Relaxed structures: PBr3

Biaxial strain was applied to PBr3 in the (0001) plane. Positive strain is tensile. The atoms and the rest of the lattice relaxed, so that the only stress is the imposed one.

PBr3 (P63), relaxed in rev-vdW-DF2 (VASP):
{"group": "P6_3", "cell": {"a": 6.607, "c": 6.829}, "sites": [["Br", "6c", 0.0443, 0.3442, 0.9994], ["P", "2b", "1/3", "2/3", 0.1479]]}

PBr3 (P63), -1% biaxial strain in the (0001) plane, relaxed in r2SCAN+D3(BJ) (VASP):
{"group": "P6_3", "cell": {"a": 6.581, "c": 7.063}, "sites": [["Br", "6c", 0.0441, 0.3487, 0.0014], ["P", "2b", "1/3", "2/3", 0.1417]]}

PBr3 (P63), -1% biaxial strain in the (0001) plane, relaxed in rev-vdW-DF2 (VASP):
{"group": "P6_3", "cell": {"a": 6.541, "c": 6.907}, "sites": [["Br", "6c", 0.0387, 0.343, 0.9998], ["P", "2b", "1/3", "2/3", 0.1465]]}

PBr3 (P63), -0.5% biaxial strain in the (0001) plane, relaxed in r2SCAN+D3(BJ) (VASP):
{"group": "P6_3", "cell": {"a": 6.615, "c": 7.018}, "sites": [["Br", "6c", 0.0471, 0.3491, 0.0012], ["P", "2b", "1/3", "2/3", 0.1425]]}

PBr3 (P63), -0.5% biaxial strain in the (0001) plane, relaxed in rev-vdW-DF2 (VASP):
{"group": "P6_3", "cell": {"a": 6.574, "c": 6.867}, "sites": [["Br", "6c", 0.0414, 0.3436, 0.9996], ["P", "2b", "1/3", "2/3", 0.1472]]}

PBr3 (P63), +0.5% biaxial strain in the (0001) plane, relaxed in r2SCAN+D3(BJ) (VASP):
{"group": "P6_3", "cell": {"a": 6.681, "c": 6.932}, "sites": [["Br", "6c", 0.0531, 0.35, 0.0007], ["P", "2b", "1/3", "2/3", 0.144]]}

PBr3 (P63), +0.5% biaxial strain in the (0001) plane, relaxed in rev-vdW-DF2 (VASP):
{"group": "P6_3", "cell": {"a": 6.64, "c": 6.792}, "sites": [["Br", "6c", 0.0471, 0.3449, 0.9991], ["P", "2b", "1/3", "2/3", 0.1486]]}

PBr3 (P63), +1% biaxial strain in the (0001) plane, relaxed in r2SCAN+D3(BJ) (VASP):
{"group": "P6_3", "cell": {"a": 6.714, "c": 6.89}, "sites": [["Br", "6c", 0.056, 0.3506, 0.0004], ["P", "2b", "1/3", "2/3", 0.1447]]}

PBr3 (P63), +1% biaxial strain in the (0001) plane, relaxed in rev-vdW-DF2 (VASP):
{"group": "P6_3", "cell": {"a": 6.673, "c": 6.753}, "sites": [["Br", "6c", 0.05, 0.3455, 0.9989], ["P", "2b", "1/3", "2/3", 0.1493]]}

PBr3 (P63), +1% biaxial strain in the (0001) plane, other dimensions held, relaxed in r2SCAN+D3(BJ) (VASP):
{"group": "P6_3", "cell": {"a": 6.714, "c": 6.974}, "sites": [["Br", "6c", 0.055, 0.3513, 0.0009], ["P", "2b", "1/3", "2/3", 0.1433]]}

PBr3 (P63), +1% biaxial strain in the (0001) plane, other dimensions held, relaxed in rev-vdW-DF2 (VASP):
{"group": "P6_3", "cell": {"a": 6.673, "c": 6.829}, "sites": [["Br", "6c", 0.0491, 0.3461, 0.9994], ["P", "2b", "1/3", "2/3", 0.1479]]}
